Relaxed structures: Ca2SiTe4

In Ca2SiTe4, a fraction x of the Ca atoms was replaced by Zn. Every composition used one cell of 7 atoms with 2 of these sites, and the atoms and the lattice relaxed.

Ca2SiTe4 (I-42m), relaxed in LAK (VASP):
{"group": "I-42m", "cell": {"a": 7.632, "c": 10.54}, "sites": [["Ca", "4d", 0, 0.5, 0.25], ["Si", "2a", 0, 0, 0], ["Te", "8i", 0.2094, 0.2094, 0.8897]]}

Ca2SiTe4 (I-42m), relaxed in AM05 (SIESTA):
{"group": "I-42m", "cell": {"a": 7.541, "c": 9.394}, "sites": [["Ca", "4d", 0, 0.5, 0.25], ["Si", "2a", 0, 0, 0], ["Te", "8i", 0.2238, 0.2238, 0.9068]]}

CaZnSiTe4 (I-4), unstable to distortion according to a learned potential, relaxed in PBEsol (our DFT code):
{"group": "I-4", "cell": {"a": 7.072, "c": 9.0}, "sites": [["Ca", "2c", 0, 0.5, 0.25], ["Si", "2a", 0, 0, 0], ["Te", "8g", 0.2051, 0.2647, 0.9028], ["Zn", "2d", 0, 0.5, 0.75]]}

CaZnSiTe4 (I-4), unstable to distortion according to a learned potential, relaxed in LAK (VASP):
{"group": "I-4", "cell": {"a": 7.091, "c": 10.301}, "sites": [["Ca", "2c", 0, 0.5, 0.25], ["Si", "2a", 0, 0, 0], ["Te", "8g", 0.2003, 0.253, 0.8917], ["Zn", "2d", 0, 0.5, 0.75]]}

CaZnSiTe4 (I-4), unstable to distortion according to a learned potential, relaxed in AM05 (SIESTA):
{"group": "I-4", "cell": {"a": 7.082, "c": 8.977}, "sites": [["Ca", "2c", 0, 0.5, 0.25], ["Si", "2a", 0, 0, 0], ["Te", "8g", 0.2073, 0.2669, 0.9053], ["Zn", "2d", 0, 0.5, 0.75]]}

Zn2SiTe4 (I-42m), relaxed in LAK (VASP):
{"group": "I-42m", "cell": {"a": 6.271, "c": 11.469}, "sites": [["Si", "2a", 0, 0, 0], ["Te", "8i", 0.2465, 0.2465, 0.8848], ["Zn", "4d", 0, 0.5, 0.25]]}
